Crystal record: Ba4SnGeSeS7 (P1)

This crystal was derived from Ba2SiSe4 (P21/m) by replacing 87.5% of the Se by S in an ordered pattern, then replacing Si by Sn, then replacing 50% of the Sn by Ge in an ordered pattern.

We optimised the atoms and lattice with plane-wave r2SCAN. For comparison we relaxed it with the hybrid HSE06 and PBEsol.

Computing times, on virtual CPUs of a shared AMD EPYC server
Method | k-points | One run
r2SCAN | 4×4×3 | 2.7 min on 1 CPU
PBEsol | 4×4×3 | 93 s on 1 CPU
r2SCAN+D3(BJ)-ATM | 4×4×3 | 2 min on 1 CPU
HISS | 3×3×2 | 1.9 min on 2 CPUs
HSE06 | 3×3×2 | 87 s on 2 CPUs
One run is the wall time to compute the 14-atom cell from scratch, at fixed geometry with those k-points, plus any analysis of its bands, orbitals and charges, which differs between methods. Semilocal runs correct the energies, forces and stresses of HISS and HSE06 for a coarse k-mesh, and a single run's time leaves them out.

The formation energy's elemental references include the S8 molecule. The HSE06 k-mesh is coarse, which can put its gap about 0.05 eV off.

Triclinic, P1 (No. 1), with a = 7.003 Å, b = 7.009 Å, c = 8.911 Å, α = 71.2°, β = 90.0°, γ = 89.9°
Ge (0.252, 0.220, 0.207)
Sn (0.752, 0.781, 0.794)
S (0.251, 0.415, 0.360), (0.741, 0.572, 0.629), (0.246, 0.382, 0.946), (0.741, 0.608, 0.072), (0.500, 0.014, 0.264), (0.491, 0.010, 0.729), (0.017, 0.003, 0.732)
Se (0.994, 0.993, 0.271)
Ba (0.259, 0.785, 0.047), (0.746, 0.216, 0.951), (0.263, 0.718, 0.573), (0.747, 0.282, 0.426)

Property | r2SCAN | HSE06 | PBEsol
Band gap (eV) | 2.60 | 3.29 | 1.96
Formation energy (eV/atom) | −1.694 | −1.595 | −1.476
Volume per atom (Å³) | 29.57 | 29.86 | 28.12
Bulk modulus (GPa) | n/a | 24 | 29

In r2SCAN the gap is direct; the valence edge is mainly S p and Se p.

At 0 K, r2SCAN finds a vibration that is very soft or unstable, though HSE06 finds no imaginary vibration at the zone centre. Its r2SCAN energy of mixing from Ba4Sn2SeS7 and Ba4Ge2SeS7 in the P1 structure is +7 meV/atom.